Relaxed structures: NaLaPb2O6

In NaLaPb2O6, every Pb atom was replaced by Si, Ti, Zr or Hf. Each began in the structure of NaLaPb2O6, and the atoms and the lattice relaxed within its symmetry.

NaLaSi2O6 (P4/mmm), unstable to distortion according to a learned potential, relaxed in PBEsol (VASP):
{"group": "P4/mmm", "cell": {"a": 3.584, "c": 7.411}, "sites": [["La", "1a", 0, 0, 0], ["Na", "1b", 0, 0, 0.5], ["O", "1c", 0.5, 0.5, 0], ["O", "1d", 0.5, 0.5, 0.5], ["O", "4i", 0, 0.5, 0.2464], ["Si", "2h", 0.5, 0.5, 0.2713]]}

NaLaZr2O6 (P4/mmm), held on the lattice of NaLaPb2O6, relaxed in r2SCAN (VASP):
{"group": "P4/mmm", "cell": {"a": 4.173, "c": 8.607}, "sites": [["La", "1a", 0, 0, 0], ["Na", "1b", 0, 0, 0.5], ["O", "1c", 0.5, 0.5, 0], ["O", "1d", 0.5, 0.5, 0.5], ["O", "4i", 0, 0.5, 0.216], ["Zr", "2h", 0.5, 0.5, 0.2521]]}

NaLaZr2O6 (P4/mmm), held on the lattice of NaLaPb2O6, relaxed in PBEsol (VASP):
{"group": "P4/mmm", "cell": {"a": 4.16, "c": 8.635}, "sites": [["La", "1a", 0, 0, 0], ["Na", "1b", 0, 0, 0.5], ["O", "1c", 0.5, 0.5, 0], ["O", "1d", 0.5, 0.5, 0.5], ["O", "4i", 0, 0.5, 0.2135], ["Zr", "2h", 0.5, 0.5, 0.2508]]}
